Trigonal Hg6S3SeTe2 from first principles

Hg6S3SeTe2 was derived from Cd6S3SeTe2 (P3m1; itself made from CdTe by substitution) by replacing Cd by Hg.

The geometry is from LDA (GPAW, 550 eV cutoff) under symmetry constraints. Values from the machine-learned potential PET-OMAD-S follow a separate relaxation.

Computing times, on virtual CPUs of a shared server
Method | k-points | One run
LDA (GPAW) | 8×8×2 | 2 min on 8 CPUs
r2SCAN+D3(BJ) (VASP) | 8×8×2 | not given
HSEsol (VASP) | 4×4×1 | not given
PET-OMAD-S | n/a | under 1 s on 1 CPU
One run is the wall time to compute the 12-atom cell from scratch, at fixed geometry with those k-points, plus any analysis of its bands, orbitals and charges, which differs between methods.

The formation energy's elemental references include the S8 molecule.

The crystal is trigonal (P3m1). Its primitive cell in POSCAR format:
Hg6S3SeTe2
1.0
0 -3.71 2.142
0 3.71 2.142
-21.1219 0 0
S Se Hg Te
3 1 6 2
Direct
0.6667 0.3333 0.1176
0.6667 0.3333 0.4573
0.3333 0.6667 0.9637
0.6667 0.3333 0.8017
0.6667 0.3333 0.9971
0.3333 0.6667 0.1517
0.6667 0.3333 0.3387
0.3333 0.6667 0.4921
0.6667 0.3333 0.6784
0.3333 0.6667 0.844
0.3333 0.6667 0.2838
0.3333 0.6667 0.6238

Property | LDA | PET-OMAD-S
Formation energy (eV/atom) | −0.197 | −0.141
Volume per atom (Å³) | 27.98 | 28.86

It has no band gap in LDA. In Quantum ESPRESSO, LDA gives a formation energy of −0.144 eV/atom. Local-orbital PW91 in the program SIESTA disagrees on the formation energy, giving −0.329 eV/atom.

At 0 K, PET-OMAD-S finds a vibration that is very soft or unstable.